Relaxed structures: CuSnO2

Biaxial strain was applied to CuSnO2 in the (010) plane. Positive strain is tensile. Indices refer to the conventional cell of the ordered crystal (Imma). The atoms and the rest of the lattice relaxed, so that the only stress is the imposed one.

CuSnO2 (C2/m), spin-polarized, unstable to distortion according to a learned potential, relaxed in r2SCAN+D3(BJ):
{"group": "C2/m", "cell": {"a": 10.669, "b": 5.319, "c": 5.402, "beta": 120.41}, "sites": [["Cu", "4i", 0.2204, 0.5, 0.4705], ["O", "8j", 0.25, 0.25, 0.245], ["Sn", "4i", 0.1224, 0, 0.8724]]}

CuSnO2 (C2/m), spin-polarized, unstable to distortion according to a learned potential, relaxed in rVV10:
{"group": "C2/m", "cell": {"a": 10.914, "b": 5.427, "c": 5.504, "beta": 120.27}, "sites": [["Cu", "4i", 0.2178, 0.5, 0.4678], ["O", "8j", 0.25, 0.25, 0.2468], ["Sn", "4i", 0.1217, 0, 0.8718]]}

CuSnO2 (C2/m), -1.5% biaxial strain in the (010) plane, spin-polarized, relaxed in r2SCAN+D3(BJ):
{"group": "C2/m", "cell": {"a": 10.547, "b": 5.238, "c": 5.422, "beta": 120.92}, "sites": [["Cu", "4i", 0.2189, 0.5, 0.4689], ["O", "8j", 0.25, 0.25, 0.2439], ["Sn", "4i", 0.1195, 0, 0.8695]]}

CuSnO2 (C2/m), -1.5% biaxial strain in the (010) plane, spin-polarized, relaxed in rVV10:
{"group": "C2/m", "cell": {"a": 10.806, "b": 5.345, "c": 5.527, "beta": 120.74}, "sites": [["Cu", "4i", 0.2163, 0.5, 0.4663], ["O", "8j", 0.25, 0.25, 0.2458], ["Sn", "4i", 0.119, 0, 0.8691]]}

CuSnO2 (C2/m), -3% biaxial strain in the (010) plane, spin-polarized, relaxed in r2SCAN+D3(BJ):
{"group": "C2/m", "cell": {"a": 10.439, "b": 5.159, "c": 5.442, "beta": 121.4}, "sites": [["Cu", "4i", 0.2171, 0.5, 0.4672], ["O", "8j", 0.2499, 0.25, 0.2428], ["Sn", "4i", 0.1168, 0, 0.8668]]}

CuSnO2 (C2/m), -3% biaxial strain in the (010) plane, spin-polarized, relaxed in rVV10:
{"group": "C2/m", "cell": {"a": 10.697, "b": 5.264, "c": 5.55, "beta": 121.24}, "sites": [["Cu", "4i", 0.2145, 0.5, 0.4645], ["O", "8j", 0.25, 0.25, 0.2448], ["Sn", "4i", 0.1163, 0, 0.8664]]}

CuSnO2 (C2/m), -4.5% biaxial strain in the (010) plane, spin-polarized, relaxed in r2SCAN+D3(BJ):
{"group": "C2/m", "cell": {"a": 10.334, "b": 5.079, "c": 5.463, "beta": 121.91}, "sites": [["Cu", "4i", 0.2151, 0.5, 0.4651], ["O", "8j", 0.25, 0.25, 0.2418], ["Sn", "4i", 0.1141, 0, 0.8641]]}

CuSnO2 (C2/m), -4.5% biaxial strain in the (010) plane, spin-polarized, relaxed in rVV10:
{"group": "C2/m", "cell": {"a": 10.589, "b": 5.182, "c": 5.575, "beta": 121.75}, "sites": [["Cu", "4i", 0.2125, 0.5, 0.4625], ["O", "8j", 0.25, 0.25, 0.2438], ["Sn", "4i", 0.1136, 0, 0.8636]]}

CuSnO2 (C2/m), -4.5% biaxial strain in the (010) plane, other dimensions held, spin-polarized, relaxed in r2SCAN+D3(BJ):
{"group": "C2/m", "cell": {"a": 10.302, "b": 5.079, "c": 5.403, "beta": 121.62}, "sites": [["Cu", "4i", 0.2131, 0.5, 0.4631], ["O", "8j", 0.2499, 0.25, 0.2412], ["Sn", "4i", 0.1132, 0, 0.8632]]}

CuSnO2 (C2/m), -4.5% biaxial strain in the (010) plane, other dimensions held, spin-polarized, relaxed in rVV10:
{"group": "C2/m", "cell": {"a": 10.552, "b": 5.182, "c": 5.504, "beta": 121.42}, "sites": [["Cu", "4i", 0.2104, 0.5, 0.4605], ["O", "8j", 0.2499, 0.25, 0.243], ["Sn", "4i", 0.1126, 0, 0.8627]]}
